Relaxed structures: SrNiO2

The amount of Fe in SrNiO2 was varied, by putting it in place of one Ni atom in cells of 32 and 16 atoms. In each cell the atoms and the lattice relaxed.

Fe substituting for Ni in SrNiO2 (Cmcm), 12.5% Fe, spin-polarized, relaxed in PBEsol:
32
Lattice="0 0 7.4417 7.3176 -0.001 -3.7208 1.8283 8.0257 -3.7208" pbc="T T T"
Sr 7.342 5.339 -4.685
O 7.309 2.897 -4.648
O 5.489 7.173 -4.636
O 7.327 0.824 -2.791
Sr 5.49 2.649 -2.791
O 5.488 5.207 -2.791
Ni 1.843 6.988 -2.791
Fe 5.488 7.02 -2.791
Ni 3.656 1.042 -0.935
Ni 7.313 1.033 -0.93
O 3.659 2.9 -0.94
O 7.309 2.897 -0.933
Sr 3.632 5.341 -0.898
Sr 7.342 5.339 -0.896
O 1.829 7.194 -0.93
O 5.489 7.173 -0.945
O 3.65 0.849 0.93
O 7.306 0.825 0.93
Sr 1.818 2.665 0.93
Sr 5.488 2.674 0.93
O 1.814 5.121 0.93
O 5.482 5.129 0.93
Ni 1.81 6.989 0.93
Ni 5.495 7.006 0.93
Ni 3.656 1.042 2.796
Ni 7.313 1.033 2.79
O 3.659 2.9 2.8
Sr 3.632 5.341 2.758
O 1.829 7.194 2.79
O 3.705 0.833 4.651
Sr 1.835 2.652 4.651
O 1.838 5.119 4.651

Fe substituting for Ni in SrNiO2 (Cmcm), 25% Fe, spin-polarized, relaxed in PBEsol:
16
Lattice="-3.6597 -0.0006 3.743 3.6597 0.0006 3.743 1.8313 8.0087 0" pbc="T T T"
O -0.01 0.84 0.936
O 1.832 5.113 0.936
Ni 1.829 6.992 0.936
Ni 0 1.029 2.802
O 0.001 2.893 2.799
Sr 0.001 5.317 2.808
Sr 3.661 5.318 2.807
O 1.831 7.144 2.824
O 0.01 0.86 4.679
Sr 1.837 2.626 4.679
Sr -1.835 2.654 4.679
O 1.83 5.194 4.679
Fe 1.832 7.024 4.679
O 1.831 7.144 6.534
Ni 0 1.029 6.556
O 0.001 2.893 6.558
